Relaxed structures: Ga5AlP6

One point defect at a time was put into Ga5AlP6: P-on-Ga antisite (site 5 of 5); Cu interstitial. The perfect cell has 24 atoms. Its lattice was held, and the atoms relaxed.

Ga5AlP6 (P1), relaxed in PBE (VASP):
24
Lattice="-2.2462 -3.8945 6.3569 2.2462 -3.8945 -6.3569 10.1127 -1.9472 0.0017" pbc="T T T"
Ga 7.866 -5.842 -3.178
Ga 4.493 -3.894 -3.178
P 3.37 -5.841 -2.378
P 10.112 -5.841 -2.382
P 6.742 -3.895 -2.383
P 3.37 -1.947 -2.378
Ga 6.743 -7.789 0.001
Al 3.369 -5.842 0.003
Ga 0 -3.894 0
Ga 6.743 -3.895 0.001
Al 3.369 -1.948 0.003
Ga 0 0 0
P 2.252 -7.789 0.792
P 8.988 -7.789 0.795
P 5.614 -5.842 0.794
P 2.252 -3.895 0.792
P 8.988 -3.894 0.795
P 5.614 -1.948 0.794
Ga -1.123 -5.841 3.177
Ga 5.62 -5.842 3.179
Ga 2.247 -3.894 3.179
Ga -1.123 -1.947 3.177
P 7.866 -5.841 3.974
P 4.496 -3.895 3.974

A neutral P-on-Ga antisite (site 5 of 5) in Ga5AlP6 (P1), 24-atom cell, relaxed in PBE (VASP):
24
Lattice="-2.2462 -3.8945 6.3569 2.2462 -3.8945 -6.3569 10.1127 -1.9472 0.0017" pbc="T T T"
P 7.817 -5.856 -3.164
Ga 4.499 -3.89 -3.176
P 3.369 -5.835 -2.382
P 10.065 -5.834 -2.415
P 6.754 -3.863 -2.371
P 3.36 -1.953 -2.367
Ga 0.012 -7.782 -0.002
Ga 6.755 -7.788 0.014
Al 3.37 -5.837 -0.002
Ga 10.105 -5.839 -0.011
Ga 6.756 -3.893 0.009
Al 3.382 -1.948 0.015
P 2.265 -7.787 0.795
P 8.996 -7.786 0.791
P 5.619 -5.84 0.786
P 2.25 -3.892 0.786
P 9 -3.889 0.788
P 5.638 -1.945 0.808
Ga 8.986 -7.78 3.172
Ga 5.641 -5.843 3.166
Ga 2.234 -3.903 3.179
Ga 8.985 -3.891 3.167
P 7.872 -5.836 3.972
P 4.475 -3.963 4.002

A neutral Cu interstitial in Ga5AlP6 (P1), 24-atom cell, relaxed in PBE (VASP):
25
Lattice="-2.2462 -3.8945 6.3569 2.2462 -3.8945 -6.3569 10.1127 -1.9472 0.0017" pbc="T T T"
P 4.537 -3.971 -5.528
Ga 4.57 -3.976 -3.156
Ga 7.881 -5.916 -3.128
Ga 1.161 -1.998 -3.133
P 3.419 -5.927 -2.321
P 10.149 -5.92 -2.322
P 6.788 -3.968 -2.321
P 3.425 -2.012 -2.321
Cu 2.331 -3.967 -1.48
Ga 6.782 -7.869 0.076
Al 3.415 -5.924 0.069
Ga 0.008 -3.977 0.092
Ga 6.769 -3.969 0.055
Al 3.413 -2.021 0.069
Ga 0.041 -0.079 0.059
P 9.016 -3.963 0.843
P 5.649 -2.026 0.849
P 9.025 -7.88 0.858
P 5.656 -5.918 0.855
P 2.292 -3.971 0.891
Ga 5.666 -5.922 3.239
Ga -1.096 -2.057 3.214
Ga 2.351 -3.969 3.279
P 7.899 -5.924 4.044
P 4.583 -3.975 4.062
